Computed properties of SrCu2 (P6/mmm)

This crystal was derived from SrZn2 (P6/mmm) by replacing Zn by Cu.

How was it computed?
The geometry is from PBEsol (420 eV cutoff) under symmetry constraints. Values from the hybrid HSE06 follow a separate relaxation.

Computing times, on virtual CPUs of a shared AMD EPYC server
Method | k-points | One run
PBEsol | 10×10×9 | 14 s on 1 CPU
r2SCAN | 10×10×9 | 15 s on 1 CPU
HSE06 | 8×8×7 | 28 s on 2 CPUs
One run is the wall time to compute the 3-atom cell from scratch, at fixed geometry with those k-points, plus any analysis of its bands, orbitals and charges, which differs between methods.

The plasma energy is the unscreened one, from the bands' slopes on the Fermi surface, which was sampled on a fine grid of its own, and not on the k-mesh. It is not the plasmon's energy, which is shifted by transitions between bands. Among metals that have been measured, Drude fits to optical data mostly come within 10% of such values for simple and noble metals. They are up to about 40% lower for transition metals and their compounds, and lower still for strongly correlated ones. The mean over directions is a root mean square. The resistivity is only the part that phonons cause in a perfect, ordered crystal, by the Boltzmann equation with harmonic phonons and no thermal expansion. In tests, half of 74 compounds measured 1.1 to 2 times r2SCAN's value, or 1.2 to 2.1 times PBEsol's, in part from their defects. A quarter measured more, carbides often several times as much, and a few about a third less than was computed. The mean over directions is the inverse of the mean conductivity, and is near a polycrystal's value. HSE06 tends to make a metal's bands too wide and its moments too large, so a GGA is often nearer to measurement.

Where are the atoms?
The crystal is hexagonal, P6/mmm (No. 191), with a = 4.216 Å, c = 4.140 Å. Its sites are Cu 2d (1/3, 2/3, 1/2); Sr 1a (0, 0, 0).

What does the calculation predict?
Formation energy (eV/atom): PBEsol gives −0.004, HSE06 gives −0.055
Volume per atom (Å³): PBEsol gives 21.24, HSE06 gives 23.12
Resistivity from phonons at 300 K (mean over directions), in μΩ cm: PBEsol gives 7.53
Drude plasma energy (mean over directions), in eV: PBEsol gives 5.15

It has no band gap in PBEsol. It has none in HSE06 either.

What is known of its stability?
At 0 K, PBEsol finds no imaginary vibration in a supercell of 144 atoms.